Mn2PtPd5 (P4/mmm)

Mn2PtPd5 was built from Mn2PtNi5 (P4/mmm; itself made from MnNi3 by substitution) by replacing Ni by Pd.

Method
r2SCAN: meta-GGA DFT (VASP), gave the structure
PBEsol: plane-wave DFT (Quantum ESPRESSO), relaxed for itself
PET-OMat-S: machine-learned potential, relaxed for itself

Computing times, on virtual CPUs of a shared Intel Xeon server
Method | k-points | One run
r2SCAN (VASP) | 10×10×5 | not given
r2SCAN (GPAW) | 10×10×5 | 16 min on 8 CPUs
PBEsol (Quantum ESPRESSO) | 10×10×5 | not given
rSCAN (VASP) | 10×10×5 | not given
PET-OMat-S | n/a | under 1 s on 1 CPU
One run is the wall time to compute the 8-atom cell from scratch, at fixed geometry with those k-points, plus any analysis of its bands, orbitals and charges, which differs between methods.

r2SCAN tends to overstate a metal's moments. The formation energy's elemental references include antiferromagnetic fcc Mn. The density of states is a broadened average over interpolated bands, and can be 20% or more from the value at the Fermi level itself. The spins were started parallel, and another order may lie lower.

Structure
The crystal is tetragonal (P4/mmm). Its primitive cell in JSON:
{"lattice_angstrom": [[3.9084, 0.0, 0.0], [0.0, 0.0, -3.9084], [0.0, 7.8071, 0.0]], "species": ["Mn", "Mn", "Pd", "Pd", "Pd", "Pd", "Pd", "Pt"], "fractional": [[0.0, 0.0, 0.0], [0.0, 0.0, 0.5], [0.0, 0.5, 0.2499], [0.5, 0.0, 0.2499], [0.0, 0.5, 0.7501], [0.5, 0.5, 0.5], [0.5, 0.0, 0.7501], [0.5, 0.5, 0.0]]}

Properties
Property | r2SCAN | PBEsol | PET-OMat-S
Formation energy (eV/atom) | −0.400 | −0.218 | −0.273
Spin moment per atom (μB) | 1.23 | 1.06 | n/a
Volume per atom (Å³) | 14.91 | 14.32 | 15.06
Bulk modulus (GPa) | n/a | n/a | 146
Density of states at E_F (states/eV per atom) | 0.81 | 1.01 | n/a

It has no band gap in r2SCAN, and the states at the Fermi level are mainly Pd d.

Stability
At 0 K, PET-OMat-S finds no imaginary vibration in a supercell of 32 atoms.